Relaxed structures: CoSi

In CoSi, one Co atom in 16 was replaced by Fe or Ni. All runs used one cell of 32 atoms, in which the atoms and the lattice relaxed.

Fe substituting for Co in CoSi (P213), 1 in 16, spin-polarized, relaxed in PBE (VASP):
{"group": "R3", "cell": {"a": 12.54, "c": 7.668}, "sites": [["Co", "9b", 0.0128, 0.6317, 0.1309], ["Co", "9b", 0.0133, 0.1315, 0.1317], ["Co", "9b", 0.0355, 0.2159, 0.4653], ["Co", "9b", 0.1665, 0.833, 0.9384], ["Co", "9b", 0.179, 0.4637, 0.4637], ["Fe", "3a", 0, 0, 0.6077], ["Si", "3a", 0, 0, 0.9075], ["Si", "9b", 0.0003, 0.5006, 0.9064], ["Si", "9b", 0.0523, 0.8548, 0.6968], ["Si", "9b", 0.0527, 0.3553, 0.6983], ["Si", "9b", 0.1352, 0.1137, 0.366], ["Si", "9b", 0.1455, 0.6979, 0.6975]]}

Ni substituting for Co in CoSi (P213), 1 in 16, relaxed in PBE (VASP):
{"group": "R3", "cell": {"a": 12.531, "c": 7.686}, "sites": [["Co", "9b", 0.0002, 0.4994, 0.6047], ["Co", "9b", 0.0138, 0.1325, 0.1317], ["Co", "9b", 0.0142, 0.6321, 0.1328], ["Co", "9b", 0.035, 0.2135, 0.4655], ["Co", "9b", 0.1811, 0.4661, 0.4651], ["Ni", "3a", 0, 0, 0.603], ["Si", "3a", 0, 0, 0.9082], ["Si", "9b", 0.0518, 0.354, 0.6975], ["Si", "9b", 0.053, 0.8533, 0.6999], ["Si", "9b", 0.1373, 0.116, 0.3608], ["Si", "9b", 0.1454, 0.6974, 0.6978], ["Si", "9b", 0.1669, 0.3341, 0.2405]]}
